Crystal record: Ni12HgAl3 (P4/mmm)

Ni12HgAl3 was modelled from Ni12ZnAl3 (P4/mmm) by replacing Zn by Hg.

How was it computed?
Structure relaxed by PBE in the program Quantum ESPRESSO. Also run on that structure: r2SCAN (VASP) and all-electron LDA (FLEUR). Relaxed separately: the machine-learned potential PET-OMat-S.

Computing times, on virtual CPUs of a shared server
Method | k-points | One run
PBE (Quantum ESPRESSO) | 9×9×2 | 8.9 min on 16 CPUs
LDA (FLEUR) | 9×9×2 | not given
r2SCAN (VASP) | 9×9×2 | not given
PET-OMat-S | n/a | under 1 s on 1 CPU
One run is the wall time to compute the 16-atom cell from scratch, at fixed geometry with those k-points, plus any analysis of its bands, orbitals and charges, which differs between methods.

The density of states is a broadened average over interpolated bands, and can be 20% or more from the value at the Fermi level itself. The spins were started parallel, and another order may lie lower.

Where are the atoms?
data_Ni12HgAl3
_symmetry_space_group_name_H-M 'P4/mmm'
_symmetry_Int_Tables_number 123
_cell_length_a 3.614
_cell_length_b 3.614
_cell_length_c 14.472
_cell_angle_alpha 90
_cell_angle_beta 90
_cell_angle_gamma 90
loop_
_atom_site_label
_atom_site_fract_x
_atom_site_fract_y
_atom_site_fract_z
Al1 0 0 0.2573
Al2 0 0 0.5
Ni1 0.5 0.5 0
Ni2 0.5 0.5 0.2579
Ni3 0.5 0.5 0.5
Ni4 0 0.5 0.1375
Ni5 0 0.5 0.3787
Hg1 0 0 0

What does the calculation predict?
Property | Method and value
Formation energy (eV/atom) | PBE gives −0.273, PET-OMat-S gives −0.262
Spin moment per atom (μB) | PBE gives 0.19, r2SCAN gives 0.25, LDA gives 0.13
Volume per atom (Å³) | PBE gives 11.81, PET-OMat-S gives 11.73
Bulk modulus (GPa) | PET-OMat-S gives 176
Density of states within 0.4 eV of E_F (states/eV per atom) | PBE gives 0.98, r2SCAN gives 0.73, LDA gives 1.04

It has no band gap in PBE, and the states at the Fermi level are mainly Ni d.

What is known of its stability?
At 0 K, PET-OMat-S finds no imaginary vibration in a supercell of 64 atoms.